Relaxed structures: AuCu2I3

A uniaxial stress strained AuCu2I3 along [11-20]. Positive strain is tensile. Indices refer to the conventional cell of the ordered crystal (P3m1). The atoms and the rest of the lattice relaxed, so that the only stress is the imposed one.

AuCu2I3 (P3m1), relaxed in PBEsol (GPAW):
{"group": "P3m1", "cell": {"a": 4.289, "c": 21.554}, "sites": [["Au", "1b", "1/3", "2/3", 0.5444], ["Au", "1b", "1/3", "2/3", 0.8856], ["Cu", "1b", "1/3", "2/3", 0.2077], ["Cu", "1c", "2/3", "1/3", 0.0488], ["Cu", "1c", "2/3", "1/3", 0.3662], ["Cu", "1c", "2/3", "1/3", 0.7073], ["I", "1b", "1/3", "2/3", 0.0108], ["I", "1b", "1/3", "2/3", 0.3279], ["I", "1b", "1/3", "2/3", 0.6696], ["I", "1c", "2/3", "1/3", 0.1691], ["I", "1c", "2/3", "1/3", 0.4857], ["I", "1c", "2/3", "1/3", 0.8269]]}

AuCu2I3 (P3m1), -2.4% uniaxial strain along [11-20], relaxed in PBEsol (GPAW):
{"group": "Cm", "cell": {"a": 7.516, "b": 4.184, "c": 21.676, "beta": 90.07}, "sites": [["Au", "2a", 0.1612, 0.5, 0.455], ["Au", "2a", 0.1622, 0.5, 0.1136], ["Cu", "2a", 0.1663, 0.5, 0.7919], ["Cu", "2a", 0.3349, 0, 0.6335], ["Cu", "2a", 0.3352, 0, 0.9506], ["Cu", "2a", 0.3363, 0, 0.2923], ["I", "2a", 0.1628, 0.5, 0.6727], ["I", "2a", 0.1634, 0.5, 0.9895], ["I", "2a", 0.1643, 0.5, 0.3309], ["I", "2a", 0.3371, 0, 0.5149], ["I", "2a", 0.3379, 0, 0.1736], ["I", "2a", 0.3385, 0, 0.8314]]}

AuCu2I3 (P3m1), -1.2% uniaxial strain along [11-20], relaxed in PBEsol (GPAW):
{"group": "Cm", "cell": {"a": 7.472, "b": 4.236, "c": 21.617, "beta": 90.05}, "sites": [["Au", "2a", 0.164, 0.5, 0.4553], ["Au", "2a", 0.1646, 0.5, 0.114], ["Cu", "2a", 0.1665, 0.5, 0.7921], ["Cu", "2a", 0.334, 0, 0.6337], ["Cu", "2a", 0.334, 0, 0.9509], ["Cu", "2a", 0.3348, 0, 0.2925], ["I", "2a", 0.1646, 0.5, 0.6724], ["I", "2a", 0.1649, 0.5, 0.9894], ["I", "2a", 0.1655, 0.5, 0.3307], ["I", "2a", 0.3354, 0, 0.5146], ["I", "2a", 0.3358, 0, 0.1734], ["I", "2a", 0.336, 0, 0.8311]]}

AuCu2I3 (P3m1), +1.2% uniaxial strain along [11-20], relaxed in PBEsol (GPAW):
{"group": "Cm", "cell": {"a": 7.385, "b": 4.339, "c": 21.498, "beta": 90.04}, "sites": [["Au", "2a", 0.3306, 0, 0.4559], ["Au", "2a", 0.331, 0, 0.1148], ["Cu", "2a", 0.1671, 0.5, 0.6339], ["Cu", "2a", 0.1674, 0.5, 0.9514], ["Cu", "2a", 0.168, 0.5, 0.2929], ["Cu", "2a", 0.3335, 0, 0.7924], ["I", "2a", 0.1687, 0.5, 0.514], ["I", "2a", 0.169, 0.5, 0.1729], ["I", "2a", 0.1695, 0.5, 0.8307], ["I", "2a", 0.3312, 0, 0.6718], ["I", "2a", 0.3317, 0, 0.9891], ["I", "2a", 0.3321, 0, 0.3303]]}

AuCu2I3 (P3m1), +2.4% uniaxial strain along [11-20], relaxed in PBEsol (GPAW):
{"group": "Cm", "cell": {"a": 7.343, "b": 4.39, "c": 21.434, "beta": 90.07}, "sites": [["Au", "2a", 0.328, 0, 0.4563], ["Au", "2a", 0.3286, 0, 0.1153], ["Cu", "2a", 0.1673, 0.5, 0.634], ["Cu", "2a", 0.1682, 0.5, 0.9516], ["Cu", "2a", 0.169, 0.5, 0.2931], ["Cu", "2a", 0.3343, 0, 0.7925], ["I", "2a", 0.1709, 0.5, 0.5136], ["I", "2a", 0.1714, 0.5, 0.1726], ["I", "2a", 0.1728, 0.5, 0.8305], ["I", "2a", 0.3289, 0, 0.6715], ["I", "2a", 0.3301, 0, 0.989], ["I", "2a", 0.3306, 0, 0.33]]}

AuCu2I3 (P3m1), +2.4% uniaxial strain along [11-20], other dimensions held, relaxed in PBEsol (GPAW):
{"group": "Cm", "cell": {"a": 7.426, "b": 4.39, "c": 21.557, "beta": 90.0}, "sites": [["Au", "2a", 0.3299, 0, 0.5435], ["Au", "2a", 0.3303, 0, 0.8844], ["Cu", "2a", 0.1673, 0.5, 0.3664], ["Cu", "2a", 0.1676, 0.5, 0.0483], ["Cu", "2a", 0.1682, 0.5, 0.7071], ["Cu", "2a", 0.3339, 0, 0.2076], ["I", "2a", 0.1695, 0.5, 0.4867], ["I", "2a", 0.1697, 0.5, 0.8275], ["I", "2a", 0.1705, 0.5, 0.1694], ["I", "2a", 0.3306, 0, 0.3286], ["I", "2a", 0.3311, 0, 0.0107], ["I", "2a", 0.3315, 0, 0.6698]]}
